Relaxed structures: Ag4SnBi

In Ag4SnBi, every Ag atom was replaced by Cu or Pd. Each began in the structure of Ag4SnBi, and the atoms and the lattice relaxed within its symmetry.

Ag4SnBi (F-43m), relaxed in rev-vdW-DF2 (VASP):
{"group": "F-43m", "cell": {"a": 7.975}, "sites": [["Ag", "16e", 0.1251, 0.1251, 0.6251], ["Bi", "4c", 0.25, 0.25, 0.25], ["Sn", "4a", 0, 0, 0]]}

Ag4SnBi (F-43m), relaxed in r2SCAN-L (VASP):
{"group": "F-43m", "cell": {"a": 8.043}, "sites": [["Ag", "16e", 0.1251, 0.1251, 0.6251], ["Bi", "4c", 0.25, 0.25, 0.25], ["Sn", "4a", 0, 0, 0]]}

Ag4SnBi (F-43m), relaxed in HISS (our DFT code):
{"group": "F-43m", "cell": {"a": 8.006}, "sites": [["Ag", "16e", 0.1252, 0.1252, 0.6252], ["Bi", "4c", 0.25, 0.25, 0.25], ["Sn", "4a", 0, 0, 0]]}

Ag4SnBi (F-43m), relaxed in WC (SIESTA):
{"group": "F-43m", "cell": {"a": 7.926}, "sites": [["Ag", "16e", 0.1251, 0.1251, 0.6251], ["Bi", "4c", 0.25, 0.25, 0.25], ["Sn", "4a", 0, 0, 0]]}

Cu4SnBi (F-43m), relaxed in PBEsol (our DFT code):
{"group": "F-43m", "cell": {"a": 7.256}, "sites": [["Bi", "4c", 0.25, 0.25, 0.25], ["Cu", "16e", 0.1254, 0.1254, 0.6254], ["Sn", "4a", 0, 0, 0]]}

Cu4SnBi (F-43m), relaxed in r2SCAN-L (VASP):
{"group": "F-43m", "cell": {"a": 7.356}, "sites": [["Bi", "4c", 0.25, 0.25, 0.25], ["Cu", "16e", 0.1254, 0.1254, 0.6254], ["Sn", "4a", 0, 0, 0]]}

Cu4SnBi (F-43m), relaxed in r2SCAN+SOC (our DFT code):
{"group": "F-43m", "cell": {"a": 7.307}, "sites": [["Bi", "4c", 0.25, 0.25, 0.25], ["Cu", "16e", 0.1254, 0.1254, 0.6254], ["Sn", "4a", 0, 0, 0]]}

Cu4SnBi (F-43m), relaxed in HISS (our DFT code):
{"group": "F-43m", "cell": {"a": 7.355}, "sites": [["Bi", "4c", 0.25, 0.25, 0.25], ["Cu", "16e", 0.1255, 0.1255, 0.6255], ["Sn", "4a", 0, 0, 0]]}

Cu4SnBi (F-43m), relaxed in HSE06 (our DFT code):
{"group": "F-43m", "cell": {"a": 7.373}, "sites": [["Bi", "4c", 0.25, 0.25, 0.25], ["Cu", "16e", 0.1254, 0.1254, 0.6254], ["Sn", "4a", 0, 0, 0]]}

Cu4SnBi (F-43m), relaxed in WC (SIESTA):
{"group": "F-43m", "cell": {"a": 7.281}, "sites": [["Bi", "4c", 0.25, 0.25, 0.25], ["Cu", "16e", 0.1255, 0.1255, 0.6255], ["Sn", "4a", 0, 0, 0]]}

Pd4SnBi (F-43m), unstable to distortion according to a learned potential, relaxed in PBEsol (our DFT code):
{"group": "F-43m", "cell": {"a": 7.557}, "sites": [["Bi", "4c", 0.25, 0.25, 0.25], ["Pd", "16e", 0.1251, 0.1251, 0.6251], ["Sn", "4a", 0, 0, 0]]}

Pd4SnBi (F-43m), unstable to distortion according to a learned potential, relaxed in rev-vdW-DF2 (VASP):
{"group": "F-43m", "cell": {"a": 7.63}, "sites": [["Bi", "4c", 0.25, 0.25, 0.25], ["Pd", "16e", 0.1251, 0.1251, 0.6251], ["Sn", "4a", 0, 0, 0]]}

Pd4SnBi (F-43m), unstable to distortion according to a learned potential, relaxed in r2SCAN-L (VASP):
{"group": "F-43m", "cell": {"a": 7.676}, "sites": [["Bi", "4c", 0.25, 0.25, 0.25], ["Pd", "16e", 0.1251, 0.1251, 0.6251], ["Sn", "4a", 0, 0, 0]]}

Pd4SnBi (F-43m), unstable to distortion according to a learned potential, relaxed in r2SCAN+SOC (our DFT code):
{"group": "F-43m", "cell": {"a": 7.628}, "sites": [["Bi", "4c", 0.25, 0.25, 0.25], ["Pd", "16e", 0.1251, 0.1251, 0.6251], ["Sn", "4a", 0, 0, 0]]}

Pd4SnBi (F-43m), unstable to distortion according to a learned potential, relaxed in HISS (our DFT code):
{"group": "F-43m", "cell": {"a": 7.598}, "sites": [["Bi", "4c", 0.25, 0.25, 0.25], ["Pd", "16e", 0.1251, 0.1251, 0.6251], ["Sn", "4a", 0, 0, 0]]}

Pd4SnBi (F-43m), unstable to distortion according to a learned potential, relaxed in HSE06 (our DFT code):
{"group": "F-43m", "cell": {"a": 7.611}, "sites": [["Bi", "4c", 0.25, 0.25, 0.25], ["Pd", "16e", 0.125, 0.125, 0.625], ["Sn", "4a", 0, 0, 0]]}

Pd4SnBi (F-43m), unstable to distortion according to a learned potential, relaxed in WC (SIESTA):
{"group": "F-43m", "cell": {"a": 7.59}, "sites": [["Bi", "4c", 0.25, 0.25, 0.25], ["Pd", "16e", 0.1251, 0.1251, 0.6251], ["Sn", "4a", 0, 0, 0]]}

Pd4SnBi (F-43m), held on the lattice of Ag4SnBi, relaxed in r2SCAN (our DFT code):
{"group": "F-43m", "cell": {"a": 7.982}, "sites": [["Bi", "4c", 0.25, 0.25, 0.25], ["Pd", "16e", 0.125, 0.125, 0.625], ["Sn", "4a", 0, 0, 0]]}

Pd4SnBi (F-43m), held on the lattice of Ag4SnBi, relaxed in PBEsol (our DFT code):
{"group": "F-43m", "cell": {"a": 7.881}, "sites": [["Bi", "4c", 0.25, 0.25, 0.25], ["Pd", "16e", 0.125, 0.125, 0.625], ["Sn", "4a", 0, 0, 0]]}

Pd4SnBi (F-43m), held on the lattice of Ag4SnBi, relaxed in r2SCAN-L (VASP):
{"group": "F-43m", "cell": {"a": 8.043}, "sites": [["Bi", "4c", 0.25, 0.25, 0.25], ["Pd", "16e", 0.1249, 0.1249, 0.6249], ["Sn", "4a", 0, 0, 0]]}

Pd4SnBi (F-43m), held on the lattice of Ag4SnBi, relaxed in r2SCAN+SOC (our DFT code):
{"group": "F-43m", "cell": {"a": 7.986}, "sites": [["Bi", "4c", 0.25, 0.25, 0.25], ["Pd", "16e", 0.1251, 0.1251, 0.6251], ["Sn", "4a", 0, 0, 0]]}

Pd4SnBi (F-43m), held on the lattice of Ag4SnBi, relaxed in HISS (our DFT code):
{"group": "F-43m", "cell": {"a": 8.006}, "sites": [["Bi", "4c", 0.25, 0.25, 0.25], ["Pd", "16e", 0.1249, 0.1249, 0.6249], ["Sn", "4a", 0, 0, 0]]}

Pd4SnBi (F-43m), held on the lattice of Ag4SnBi, relaxed in HSE06 (our DFT code):
{"group": "F-43m", "cell": {"a": 8.012}, "sites": [["Bi", "4c", 0.25, 0.25, 0.25], ["Pd", "16e", 0.1249, 0.1249, 0.6249], ["Sn", "4a", 0, 0, 0]]}

Pd4SnBi (F-43m), held on the lattice of Ag4SnBi, relaxed in WC (SIESTA):
{"group": "F-43m", "cell": {"a": 7.926}, "sites": [["Bi", "4c", 0.25, 0.25, 0.25], ["Pd", "16e", 0.125, 0.125, 0.625], ["Sn", "4a", 0, 0, 0]]}
